Orthorhombic Co4ZrNbGe4 from first principles

This crystal was built from Co2ZrGe2 (I4/mmm) by replacing 50% of the Zr by Nb in an ordered pattern.

Method
Our DFT code relaxed the cell in r2SCAN, with our DFT code's soft PAW datasets, plane waves to 500 eV, Gaussian smearing of 0.1 eV. A copy was also relaxed with the hybrid HSE06 (our DFT code), PBEsol (our DFT code) and the hybrid HISS+SOC (our DFT code).

Computing times, on virtual CPUs of a shared AMD EPYC server
Method | k-points | One run
r2SCAN (our DFT code) | 7×6×7 | 75 s on 1 CPU
PBEsol (our DFT code) | 7×6×7 | 52 s on 1 CPU
SCAN (VASP) | 7×6×7 | not given
HSE06 (our DFT code) | 7×6×7 | 68 s on 8 CPUs
HISS+SOC (our DFT code) | 7×6×7 | 6.1 min on 16 CPUs
One run is the wall time to compute the 10-atom cell from scratch, at fixed geometry with those k-points, plus any analysis of its bands, orbitals and charges, which differs between methods.

The properties listed below are for a state with no moment on Co. HSE06 tends to make a metal's bands too wide and its moments too large, so a GGA is often nearer to measurement. HISS+SOC tends to make a metal's bands too wide and its moments too large, so a GGA is often nearer to measurement. HISS is a doubly range-separated hybrid on PBE, with exact exchange only at middle range. The density of states is a broadened average over interpolated bands, and can be 20% or more from the value at the Fermi level itself.

Structure
{"space_group": "Cmmm (No. 65)", "abc_angstrom": [5.284, 10.039, 5.286], "angles": [90, 90, 90], "sites": [["Co", "8m", 0.25, 0.25, 0.2476], ["Ge", "4i", 0, 0.3801, 0], ["Ge", "4j", 0, 0.1213, 0.5], ["Nb", "2a", 0, 0, 0], ["Zr", "2c", 0, 0.5, 0.5]]}

Properties
Property | Method and value
Formation energy (eV/atom) | r2SCAN gives −0.260, HSE06 gives −0.169, PBEsol gives −0.406
Volume per atom (Å³) | r2SCAN gives 14.02, HSE06 gives 13.85, PBEsol gives 13.85, HISS+SOC gives 13.63
Bulk modulus (GPa) | r2SCAN gives 185, HSE06 gives 192, PBEsol gives 188
Density of states within 0.4 eV of E_F (states/eV per atom) | r2SCAN gives 0.61, HSE06 gives 0.35, PBEsol gives 0.72, HISS+SOC gives 0.32
Shear modulus (GPa) | r2SCAN gives 88, HSE06 gives 97, PBEsol gives 85
Debye temperature from elasticity (K) | r2SCAN gives 445, HSE06 gives 465, PBEsol gives 438

It has no band gap in r2SCAN. It has none in HSE06 or HISS+SOC either.

Stability
At 0 K, PBEsol finds no imaginary vibration at the zone centre.